Relaxed structures: Ti2Se

Films of Ti2Se were cut with (001), (100) or (110) faces. Each has the bulk's composition, and bare surfaces. The in-plane lattice was held at the bulk's, and all atoms relaxed.

Ti2Se (C2/m), relaxed in r2SCAN:
{"group": "C2/m", "cell": {"a": 13.858, "b": 3.449, "c": 9.117, "beta": 90.98}, "sites": [["Se", "4i", 0.086, 0.5, 0.208], ["Se", "4i", 0.1453, 0, 0.8634], ["Ti", "4i", 0.0871, 0, 0.421], ["Ti", "4i", 0.0901, 0.5, 0.6628], ["Ti", "4i", 0.2167, 0, 0.1248], ["Ti", "4i", 0.2487, 0.5, 0.3853]]}

Ti2Se (C2/m), relaxed in PBEsol:
{"group": "C2/m", "cell": {"a": 13.706, "b": 3.373, "c": 9.062, "beta": 90.55}, "sites": [["Se", "4i", 0.0825, 0.5, 0.2053], ["Se", "4i", 0.1444, 0, 0.8643], ["Ti", "4i", 0.0857, 0, 0.4202], ["Ti", "4i", 0.092, 0.5, 0.6629], ["Ti", "4i", 0.2146, 0, 0.1261], ["Ti", "4i", 0.2452, 0.5, 0.3815]]}

The (001) surface of Ti2Se (C2/m), 9.1 Å film, relaxed in r2SCAN:
12
Lattice="3.449 0 0 -1.7245 6.9301 0 0 0 19.7781" pbc="T T F"
Se 0 2.098 6.581
Ti 1.724 3.97 6.731
Se 0 5.829 7.164
Ti 1.724 1.329 8.44
Ti 0 3.632 8.828
Ti 1.724 5.824 9.137
Ti 0 1.186 10.641
Ti 1.724 3.378 10.95
Ti 0 5.681 11.339
Se 1.724 1.181 12.614
Ti 0 3.04 13.047
Se 1.724 4.913 13.197

The (001) surface of Ti2Se (C2/m), 9.1 Å film, relaxed in PBEsol:
12
Lattice="3.3735 0 0 -1.6867 6.8534 0 0 0 19.7781" pbc="T T F"
Se 0 2.045 6.583
Ti 1.687 3.933 6.713
Se 0 5.786 7.184
Ti 1.687 1.315 8.426
Ti 0 3.585 8.809
Ti 1.687 5.752 9.15
Ti 0 1.18 10.629
Ti 1.687 3.347 10.969
Ti 0 5.618 11.352
Se 1.687 1.146 12.595
Ti 0 2.999 13.066
Se 1.687 4.887 13.195

The (100) surface of Ti2Se (C2/m), 13.7 Å film, relaxed in r2SCAN:
24
Lattice="3.449 0 0 0 9.1162 0 0 0 24.4471" pbc="T T F"
Se 1.724 1.952 6.484
Ti 0 3.882 6.597
Ti 1.724 6.087 6.773
Se 0 7.946 7.212
Ti 0 1.136 8.28
Ti 1.724 3.497 8.726
Ti 0 5.579 8.773
Ti 1.724 7.972 9.164
Se 1.724 1.206 10.196
Ti 0 3.015 10.994
Ti 1.724 5.23 11.028
Se 0 7.174 11.004
Se 0 1.822 13.444
Ti 1.724 3.766 13.42
Ti 0 5.981 13.453
Se 1.724 7.79 14.251
Ti 1.724 1.024 15.284
Ti 0 3.417 15.674
Ti 1.724 5.499 15.721
Ti 0 7.859 16.167
Se 0 1.049 17.235
Ti 1.724 2.909 17.674
Ti 0 5.114 17.85
Se 1.724 7.044 17.963

The (100) surface of Ti2Se (C2/m), 13.7 Å film, relaxed in PBEsol:
24
Lattice="3.3735 0 0 0 9.0617 0 0 0 24.4471" pbc="T T F"
Se 1.687 1.881 6.494
Ti 0 3.816 6.645
Ti 1.687 5.991 6.83
Se 0 7.855 7.285
Ti 0 1.118 8.29
Ti 1.687 3.433 8.711
Ti 0 5.56 8.851
Ti 1.687 7.904 9.242
Se 1.687 1.195 10.226
Ti 0 3.005 10.983
Ti 1.687 5.214 11.058
Se 0 7.162 11.071
Se 0 1.78 13.376
Ti 1.687 3.728 13.389
Ti 0 5.937 13.464
Se 1.687 7.747 14.221
Ti 1.687 1.038 15.205
Ti 0 3.382 15.597
Ti 1.687 5.509 15.736
Ti 0 7.824 16.157
Se 0 1.087 17.162
Ti 1.687 2.951 17.617
Ti 0 5.126 17.802
Se 1.687 7.061 17.953

The (110) surface of Ti2Se (C2/m), 9.8 Å film, relaxed in r2SCAN:
36
Lattice="9.1162 -0.037 0 -0.089 7.141 0 0 0 22.2643" pbc="T T F"
Se 7.813 2.447 6.485
Se 5.276 6.064 6.474
Ti 3.93 1.155 6.678
Ti 1.214 2.726 7.069
Ti 5.578 3.494 7.138
Ti 3.136 5.419 7.709
Se 1.853 0.527 7.989
Ti 5.988 0.874 8.158
Ti 3.407 2.787 8.717
Ti 7.952 3.405 8.817
Se 1.198 4.355 8.975
Ti 5.3 5.214 9.183
Ti 3.779 0.262 9.795
Se 7.806 1.17 9.985
Ti 1.126 1.999 10.098
Ti 5.564 2.668 10.31
Ti 3.07 4.613 10.828
Se 7.225 4.839 10.818
Ti 5.967 0.046 11.436
Se 1.723 6.961 11.446
Ti 3.473 1.991 11.954
Ti 7.911 2.66 12.167
Se 1.231 3.489 12.279
Ti 5.258 4.397 12.47
Ti 3.648 6.585 13.082
Se 7.839 0.304 13.289
Ti 1.085 1.254 13.447
Ti 5.63 1.872 13.547
Ti 3.049 3.785 14.107
Se 7.184 4.132 14.276
Ti 5.812 6.381 14.556
Ti 3.459 1.164 15.127
Ti 7.823 1.933 15.195
Ti 5.107 3.504 15.586
Se 1.224 2.212 15.779
Se 3.672 5.735 15.79

The (110) surface of Ti2Se (C2/m), 9.8 Å film, relaxed in PBEsol:
36
Lattice="9.0617 -0.0047 0 -0.0635 7.0576 0 0 0 22.2643" pbc="T T F"
Se 5.25 6.001 6.523
Se 7.787 2.416 6.55
Ti 3.894 1.157 6.747
Ti 1.224 2.726 7.107
Ti 5.55 3.449 7.198
Ti 3.121 5.357 7.749
Se 1.829 0.54 8.061
Ti 5.965 0.877 8.185
Ti 3.389 2.765 8.753
Ti 7.902 3.378 8.857
Se 1.185 4.317 9.02
Ti 5.291 5.176 9.195
Ti 3.759 0.272 9.813
Se 7.772 1.14 9.989
Ti 1.118 1.982 10.152
Ti 5.552 2.657 10.314
Ti 3.063 4.582 10.821
Se 7.203 4.819 10.83
Ti 5.936 0.055 11.443
Se 1.733 6.875 11.435
Ti 3.447 1.979 11.95
Ti 7.882 2.654 12.113
Se 1.228 3.496 12.276
Ti 5.241 4.364 12.451
Ti 3.645 6.518 13.07
Se 7.815 0.319 13.245
Ti 1.098 1.258 13.407
Ti 5.61 1.871 13.511
Ti 3.035 3.76 14.08
Se 7.171 4.096 14.203
Ti 5.815 6.337 14.515
Ti 3.449 1.187 15.066
Ti 7.775 1.91 15.157
Ti 5.105 3.479 15.517
Se 1.213 2.22 15.714
Se 3.686 5.692 15.742
